Computed properties of Ta2SnMoS6Se2 (Pm)

This crystal was modelled from TaMoS3Se (Pmc21; itself made from MoS2 by substitution) by making a 1 + 1 superlattice of Mo and Sn (001) planes (on the ordered crystal's own axes).

The geometry is from r2SCAN+rVV10 (VASP, 450 eV cutoff) under symmetry constraints. Single-point runs followed with the hybrid HSE06 (VASP). Values from rev-vdW-DF2 (VASP) follow a separate relaxation.

Computing times, on virtual CPUs of a shared Intel Xeon server
Method | k-points | One run
r2SCAN+rVV10 (VASP) | 10×6×3 | not given
rev-vdW-DF2 (VASP) | 10×6×3 | not given
TM (VASP) | 10×6×3 | not given
HSE06 (VASP) | 10×6×4 | not given
PBEsol+DMFT (w2dynamics) | 10×6×4 | 19 min on 8 CPUs
One run is the wall time to compute the 12-atom cell from scratch, at fixed geometry with those k-points, plus any analysis of its bands, orbitals and charges, which differs between methods. HSE06 (VASP) takes its exact exchange from every second k-point along each axis. DMFT's k-points and times are for primitive cells, which can have fewer atoms, and one run covers its bands and all the iterations of its loop.

A machine-learned potential finds that this structure, once disturbed, distorts and gains at least 13 meV per atom. The formation energy's elemental references include the S8 molecule. HSE06 tends to make a metal's bands too wide and its moments too large, so a GGA is often nearer to measurement. The density of states is a broadened average over interpolated bands, and can be 20% or more from the value at the Fermi level itself.

The crystal is monoclinic, Pm (No. 6), with a = 5.929 Å, b = 3.406 Å, c = 12.461 Å, β = 90.4°. Its sites are S 1b (0.839, 1/2, 0.3683), 1a (0.652, 0, 0.6243), 1b (0.837, 1/2, 0.1249), 1b (0.178, 1/2, 0.6184), 1a (0.331, 0, 0.1315), 1b (0.194, 1/2, 0.8704); Se 1a (0.635, 0, 0.8925), 1a (0.333, 0, 0.3789); Sn 1b (0.833, 1/2, 0.7575); Mo 1b (0.163, 1/2, 0.2473); Ta 1a (0.676, 0, 0.2464), 1a (0.329, 0, 0.7395).

Property | r2SCAN+rVV10 | HSE06 | rev-vdW-DF2
Formation energy (eV/atom) | −0.807 | n/a | −0.758
Volume per atom (Å³) | 20.97 | n/a | 20.78
Density of states within 0.4 eV of E_F (states/eV per atom) | 0.37 | 0.26 | 0.44

It has no band gap in r2SCAN+rVV10. It has none in HSE06 either. Dynamical mean-field theory (PBEsol+DMFT in w2dynamics; U = 3.2 eV and J = 0.53 eV on Mo d; a static U of 3 eV on S p and 3 eV on Se p) describes the paramagnet at 600 K. Such results depend on U and J, and some true Mott insulators stay metals. The paramagnet is a Fermi liquid. It has a mass enhancement of 1.0 and no large unscreened d moment.